Al3BN2Sb2 (P3m1)

This crystal was built from Al3BN2P2 (P3m1; itself made from AlN by substitution) by replacing P by Sb.

How was it computed?
r2SCAN: meta-GGA DFT (our DFT code), gave the structure
HSE06: hybrid DFT (our DFT code), relaxed for itself
PBEsol: plane-wave DFT (our DFT code), relaxed for itself
MACE-MPA-0: machine-learned potential, relaxed for itself

Computing times, on virtual CPUs of a shared AMD EPYC server
Method | k-points | One run
r2SCAN (our DFT code) | 14×14×4 | 74 s on 1 CPU
r2SCAN (VASP) | 14×14×4 | not given
PBEsol (our DFT code) | 14×14×4 | 45 s on 1 CPU
r2SCAN+SOC (our DFT code) | 14×14×4 | 2.1 min on 1 CPU
rMS-RPBEl (VASP) | 14×14×4 | not given
HSE06 (our DFT code) | 11×11×3 | 55 s on 4 CPUs
HISS (our DFT code) | 11×11×3 | 50 s on 4 CPUs
MACE-MPA-0 | n/a | under 1 s on 1 CPU
One run is the wall time to compute the 8-atom cell from scratch, at fixed geometry with those k-points, plus any analysis of its bands, orbitals and charges, which differs between methods.

An atom moved by 0.9 Å as the cell relaxed, so its bonds may not be those that it was built with. The cell's proportions changed by 31% as it relaxed. A machine-learned potential finds that this structure, once disturbed, distorts and gains at least 37 meV per atom. HSE06 tends to make a metal's bands too wide and its moments too large, so a GGA is often nearer to measurement. The density of states is a broadened average over interpolated bands, and can be 20% or more from the value at the Fermi level itself.

Where are the atoms?
The crystal is trigonal (P3m1). Its primitive cell in fractional coordinates:
a, b, c = 3.232, 3.232, 14.751 Å; α, β, γ = 90°, 90°, 120°
B 0 0 0.7833
N 0 0 0.4873
N 0 0 0.8853
Al 0 0 0.3503
Al 0.6667 0.3333 0.5125
Al 0.6667 0.3333 0.9289
Sb 0.6667 0.3333 0.1106
Sb 0.6667 0.3333 0.7019

What does the calculation predict?
Method | Formation energy (eV/atom) | Volume per atom (Å³) | Density of states at E_F (states/eV per atom) | Highest phonon at Γ (cm⁻¹)
r2SCAN | −0.349 | 16.68 | 0.17 | 977
HSE06 | −0.308 | 16.33 | 0.15 | n/a
PBEsol | −0.326 | 16.03 | 0.19 | 977
MACE-MPA-0 | −0.321 | 16.65 | n/a | 745

It has no band gap in r2SCAN. It has none in HSE06 or HISS either.

What is known of its stability?
At 0 K, r2SCAN finds no imaginary vibration at the zone centre, though PBEsol finds it unstable against strain.